Relaxed structures: Hf2Ti3C5

The amount of W in Hf2Ti3C5 was varied, by putting it in place of one Ti atom (site 2 of 2) in cells of 30 and 20 atoms. In each cell the atoms and the lattice relaxed.

W substituting for Ti (site 2 of 2) in Hf2Ti3C5 (R-3m), 11.1% W, relaxed in PBE (Quantum ESPRESSO):
{"group": "C2/m", "cell": {"a": 5.481, "b": 9.495, "c": 12.984, "beta": 98.1}, "sites": [["C", "2a", 0, 0, 0], ["C", "4g", 0, 0.3333, 0], ["C", "4i", 0.0957, 0.5, 0.7869], ["C", "4i", 0.2004, 0, 0.5949], ["C", "8j", 0.0956, 0.1667, 0.7868], ["C", "8j", 0.1973, 0.3343, 0.5949], ["Hf", "4i", 0.2017, 0.5, 0.1065], ["Hf", "8j", 0.2023, 0.1665, 0.1064], ["Ti", "4h", 0, 0.1667, 0.5], ["Ti", "4i", 0.1014, 0, 0.3084], ["Ti", "8j", 0.1035, 0.3326, 0.3084], ["W", "2d", 0, 0.5, 0.5]]}

W substituting for Ti (site 2 of 2) in Hf2Ti3C5 (R-3m), 16.7% W, relaxed in PBE (Quantum ESPRESSO):
{"group": "R-3m", "cell": {"a": 3.165, "c": 77.248}, "sites": [["C", "6c", 0, 0, 0.0479], ["C", "6c", 0, 0, 0.1507], ["C", "6c", 0, 0, 0.25], ["C", "6c", 0, 0, 0.3492], ["C", "6c", 0, 0, 0.4522], ["Hf", "6c", 0, 0, 0.1013], ["Hf", "6c", 0, 0, 0.3992], ["Ti", "3b", 0, 0, 0.5], ["Ti", "6c", 0, 0, 0.1984], ["Ti", "6c", 0, 0, 0.3013], ["W", "3a", 0, 0, 0]]}
